Relaxed structures: GeSnSTe

In GeSnSTe, a fraction x of the S atoms was replaced by Se. Every composition used one cell of 16 atoms with 4 of these sites, and the atoms and the lattice relaxed.

GeSnSTe (Cm), relaxed in PBEsol (VASP):
{"group": "Cm", "cell": {"a": 7.133, "b": 4.115, "c": 13.842, "beta": 99.96}, "sites": [["Ge", "2a", 0.2453, 0, 0.7414], ["Ge", "2a", 0.498, 0.5, 0.9995], ["S", "2a", 0.1274, 0, 0.3779], ["S", "2a", 0.375, 0.5, 0.6195], ["Sn", "2a", 0.0054, 0.5, 0.517], ["Sn", "2a", 0.2579, 0.5, 0.275], ["Te", "2a", 0.1193, 0.5, 0.8562], ["Te", "2a", 0.3716, 0, 0.1136]]}

Ge2Sn2SeSTe2 (Pm), relaxed in PBEsol (VASP):
{"group": "Pm", "cell": {"a": 7.19, "b": 4.149, "c": 14.023, "beta": 99.78}, "sites": [["Ge", "1a", 0.0055, 0, 0.9992], ["Ge", "1a", 0.7524, 0, 0.2538], ["Ge", "1b", 0.2492, 0.5, 0.2519], ["Ge", "1b", 0.4965, 0.5, 0.0015], ["S", "1b", 0.3774, 0.5, 0.6255], ["S", "1b", 0.6283, 0.5, 0.3822], ["Se", "1a", 0.1229, 0, 0.3738], ["Se", "1a", 0.8737, 0, 0.6247], ["Sn", "1a", 0.2551, 0, 0.7279], ["Sn", "1a", 0.501, 0, 0.4828], ["Sn", "1b", 0.7327, 0.5, 0.7329], ["Sn", "1b", 0.9866, 0.5, 0.4836], ["Te", "1a", 0.3797, 0, 0.1401], ["Te", "1a", 0.6301, 0, 0.8914], ["Te", "1b", 0.1296, 0.5, 0.8868], ["Te", "1b", 0.8793, 0.5, 0.1419]]}

GeSnSeTe (Cm), relaxed in PBEsol (VASP):
{"group": "Cm", "cell": {"a": 7.247, "b": 4.181, "c": 14.122, "beta": 99.92}, "sites": [["Ge", "2a", 0.0025, 0, 0.0013], ["Ge", "2a", 0.2514, 0.5, 0.2493], ["Se", "2a", 0.1228, 0, 0.3738], ["Se", "2a", 0.3738, 0.5, 0.6255], ["Sn", "2a", 0.2461, 0, 0.7358], ["Sn", "2a", 0.4951, 0, 0.484], ["Te", "2a", 0.1298, 0.5, 0.8913], ["Te", "2a", 0.3785, 0, 0.1389]]}
